Relaxed structures: TiNi

Biaxial strain was applied to TiNi in the (001) plane. Positive strain is tensile. The atoms and the rest of the lattice relaxed, so that the only stress is the imposed one.

TiNi (P4/nmm), +1% biaxial strain in the (001) plane, relaxed in PBEsol (Quantum ESPRESSO):
{"group": "P4/nmm", "origin": 2, "cell": {"a": 3.092, "c": 5.556}, "sites": [["Ni", "2c", 0.25, 0.25, 0.8724], ["Ti", "2c", 0.25, 0.25, 0.3386]]}

TiNi (P4/nmm), +2% biaxial strain in the (001) plane, relaxed in PBEsol (Quantum ESPRESSO):
{"group": "P4/nmm", "origin": 2, "cell": {"a": 3.123, "c": 5.506}, "sites": [["Ni", "2c", 0.25, 0.25, 0.871], ["Ti", "2c", 0.25, 0.25, 0.3377]]}

TiNi (P4/nmm), +3% biaxial strain in the (001) plane, relaxed in PBEsol (Quantum ESPRESSO):
{"group": "P4/nmm", "origin": 2, "cell": {"a": 3.153, "c": 5.459}, "sites": [["Ni", "2c", 0.25, 0.25, 0.8695], ["Ti", "2c", 0.25, 0.25, 0.3368]]}

TiNi (P4/nmm), +3% biaxial strain in the (001) plane, other dimensions held, relaxed in PBEsol (Quantum ESPRESSO):
{"group": "P4/nmm", "origin": 2, "cell": {"a": 3.153, "c": 5.608}, "sites": [["Ni", "2c", 0.25, 0.25, 0.8704], ["Ti", "2c", 0.25, 0.25, 0.3355]]}
